MnFeNi6 (Cmmm)

The starting structure is that of Ni3Fe (Pm-3m), with 1/2 of the Fe replaced by Mn in one ordered arrangement.

How was it computed?
Structure relaxed by PBEsol in a DFT program. Also run on that structure: r2SCAN+rVV10. Relaxed separately: the machine-learned potential MACE-MPA-0.

Computing times, on virtual CPUs of a shared Intel Xeon (Granite Rapids) server
Method | k-points | One run
PBEsol | 5×5×9 | 2.5 min on 8 CPUs
r2SCAN+rVV10 | 5×5×9 | 2.8 min on 8 CPUs
MACE-MPA-0 | n/a | under 1 s on 1 CPU
One run is the wall time to compute the 16-atom cell from scratch, at fixed geometry with those k-points, plus any analysis of its bands, orbitals and charges, which differs between methods.

The density of states is a broadened average over interpolated bands, and can be 20% or more from the value at the Fermi level itself. The formation energy's elemental references include antiferromagnetic fcc Mn. The spins were started parallel, and another order may lie lower. The k-mesh alone can make changes of about 3% in the density of states, so its trend here is hardly resolved.

Where are the atoms?
{"space_group": "Cmmm (No. 65)", "abc_angstrom": [6.999, 14.001, 3.502], "angles": [90, 90, 90], "sites": [["Mn", "4i", 0, 0.3756, 0], ["Fe", "4i", 0, 0.1257, 0], ["Ni", "4e", 0.25, 0.25, 0], ["Ni", "8q", 0.2466, 0.125, 0.5], ["Ni", "4j", 0, 0.2493, 0.5], ["Ni", "4g", 0.2455, 0, 0], ["Ni", "2c", 0, 0.5, 0.5], ["Ni", "2d", 0, 0, 0.5]]}

What does the calculation predict?
Formation energy (eV/atom): PBEsol gives −0.089, MACE-MPA-0 gives −0.112
Spin moment per atom (μB): PBEsol gives 1.21, r2SCAN+rVV10 gives 1.35
Volume per atom (Å³): PBEsol gives 10.72, MACE-MPA-0 gives 11.30
Bulk modulus (GPa): MACE-MPA-0 gives 200
Density of states within 0.4 eV of E_F (states/eV per atom): PBEsol gives 0.84, r2SCAN+rVV10 gives 0.49

It has no band gap in PBEsol, and the states at the Fermi level are mainly Ni d.

What is known of its stability?
At 0 K, MACE-MPA-0 finds no imaginary vibration in a supercell of 32 atoms.